Relaxed structures: Na2Mn2CS

In Na2Mn2CS, every Mn atom was replaced by Mg, Ni or Zn. Each began in the structure of Na2Mn2CS, and the atoms and the lattice relaxed within its symmetry.

Na2Zn2CS (P4mm), held on the lattice of Na2Mn2CS, relaxed in PBEsol (VASP):
{"group": "P4mm", "cell": {"a": 3.522, "c": 8.616}, "sites": [["C", "1a", 0, 0, 0.143], ["Na", "1a", 0, 0, 0.6941], ["Na", "1b", 0.5, 0.5, 0.2981], ["S", "1b", 0.5, 0.5, 0.8072], ["Zn", "2c", 0, 0.5, 0.0288]]}
